Relaxed structures: MgLaAgSi2

One point defect at a time was put into MgLaAgSi2: Si-on-Mg antisite; Ag vacancy; Ag-on-La antisite. The perfect cell has 25 atoms. Its lattice was held, and the atoms relaxed.

A neutral Si-on-Mg antisite in MgLaAgSi2 (I-4m2), 25-atom cell, relaxed in r2SCAN:
{"group": "I-4", "cell": {"a": 9.643, "c": 10.979}, "sites": [["Ag", "2d", 0, 0.5, 0.75], ["Ag", "8g", 0.1034, 0.8079, 0.248], ["La", "2b", 0, 0, 0.5], ["La", "8g", 0.1007, 0.3003, 0.0044], ["Mg", "8g", 0.0995, 0.7939, 0.7517], ["Si", "2c", 0, 0.5, 0.25], ["Si", "4e", 0, 0, 0.1075], ["Si", "8g", 0.0958, 0.3077, 0.3814], ["Si", "8g", 0.0963, 0.3004, 0.5992]]}

A neutral Si-on-Mg antisite in MgLaAgSi2 (I-4m2), 25-atom cell, relaxed in PBEsol:
{"group": "I-4", "cell": {"a": 9.496, "c": 10.967}, "sites": [["Ag", "2d", 0, 0.5, 0.75], ["Ag", "8g", 0.1021, 0.8062, 0.2483], ["La", "2b", 0, 0, 0.5], ["La", "8g", 0.1002, 0.3007, 0.004], ["Mg", "8g", 0.1, 0.7948, 0.7513], ["Si", "2c", 0, 0.5, 0.25], ["Si", "4e", 0, 0, 0.107], ["Si", "8g", 0.0961, 0.3077, 0.3835], ["Si", "8g", 0.0968, 0.2998, 0.6002]]}

A neutral Ag vacancy in MgLaAgSi2 (I-4m2), 25-atom cell, relaxed in r2SCAN:
{"group": "I-4", "cell": {"a": 9.643, "c": 10.979}, "sites": [["Ag", "8g", 0.1036, 0.303, 0.0013], ["La", "2c", 0, 0.5, 0.25], ["La", "8g", 0.0978, 0.8026, 0.7507], ["Mg", "2a", 0, 0, 0], ["Mg", "8g", 0.0965, 0.2935, 0.5016], ["Si", "4f", 0, 0.5, 0.6425], ["Si", "8g", 0.0972, 0.8049, 0.3524], ["Si", "8g", 0.1011, 0.7966, 0.1383]]}

A neutral Ag vacancy in MgLaAgSi2 (I-4m2), 25-atom cell, relaxed in PBEsol:
{"group": "I-4", "cell": {"a": 9.496, "c": 10.967}, "sites": [["Ag", "8g", 0.1033, 0.3031, 0.0015], ["La", "2c", 0, 0.5, 0.25], ["La", "8g", 0.0982, 0.8013, 0.7518], ["Mg", "2a", 0, 0, 0], ["Mg", "8g", 0.0959, 0.2924, 0.5017], ["Si", "4f", 0, 0.5, 0.6428], ["Si", "8g", 0.0966, 0.8058, 0.3518], ["Si", "8g", 0.1014, 0.7962, 0.1385]]}

A neutral Ag-on-La antisite in MgLaAgSi2 (I-4m2), 25-atom cell, relaxed in r2SCAN:
25
Lattice="6.4684 2.1561 -5.4894 2.1561 -6.4684 -5.4894 -2.1561 6.4684 -5.4894" pbc="T T T"
Mg 4.389 2.145 -13.844
Ag 6.398 -0.028 -13.724
Si 6.43 2.161 -12.144
Ag 1.136 -0.001 -11.013
La 4.34 0.013 -10.98
La 4.245 4.305 -11.006
Si 2.076 -2.227 -9.756
Si 6.389 -2.087 -9.755
Si 2.089 2.194 -9.833
Si 6.41 2.166 -9.817
Si 2.108 6.419 -9.826
Mg 2.055 0.009 -8.258
Ag -0.062 2.157 -8.255
Ag 4.21 -2.12 -8.25
Ag 4.213 2.156 -8.229
Mg 2.107 4.312 -8.222
Mg 6.412 0.108 -8.141
Si 4.347 -4.274 -6.734
Si 4.213 0.001 -6.678
Si -0.015 4.272 -6.644
Si 4.225 4.291 -6.624
La 2.087 -2.171 -5.504
La 2.092 2.164 -5.46
Ag 2.123 -0.019 -2.799
Mg -0.078 2.037 -2.632

A neutral Ag-on-La antisite in MgLaAgSi2 (I-4m2), 25-atom cell, relaxed in PBEsol:
25
Lattice="6.3703 2.1234 -5.4835 2.1234 -6.3703 -5.4835 -2.1234 6.3703 -5.4835" pbc="T T T"
Mg 4.314 2.108 -13.825
Ag 6.307 -0.034 -13.696
Si 6.33 2.127 -12.127
Ag 1.083 0.001 -11.007
La 4.265 0.011 -10.968
La 4.181 4.236 -10.991
Si 6.312 2.132 -9.81
Si 2.054 2.164 -9.832
Si 2.085 6.32 -9.821
Si 2.045 -2.193 -9.749
Si 6.296 -2.057 -9.748
Mg 2.025 0.014 -8.251
Ag 4.152 -2.09 -8.239
Ag -0.059 2.134 -8.234
Ag 4.146 2.12 -8.23
Mg 2.08 4.246 -8.215
Mg 6.321 0.097 -8.136
Si 4.289 -4.208 -6.725
Si 4.151 0.005 -6.668
Si -0.004 4.213 -6.632
Si 4.164 4.214 -6.61
La 2.057 -2.135 -5.496
La 2.054 2.13 -5.455
Ag 2.098 -0.015 -2.796
Mg -0.075 2.016 -2.635
